Relaxed structures: Nb2FeNiS2

In Nb2FeNiS2, every Nb atom was replaced by V, Sb or Ta. Each began in the structure of Nb2FeNiS2, and the atoms and the lattice relaxed within its symmetry.

Sb2FeNiS2 (Pm), held on the lattice of Nb2FeNiS2, relaxed in PBE (VASP) (doubtful):
{"group": "Pm", "cell": {"a": 4.806, "b": 3.572, "c": 5.188, "beta": 91.8}, "sites": [["Fe", "1b", 0.7082, 0.5, 0.498], ["Ni", "1a", 0.2925, 0, 0.9964], ["S", "1a", 0.4768, 0, 0.626], ["S", "1b", 0.5309, 0.5, 0.1305], ["Sb", "1a", 0.0269, 0, 0.3807], ["Sb", "1b", 0.9647, 0.5, 0.8838]]}
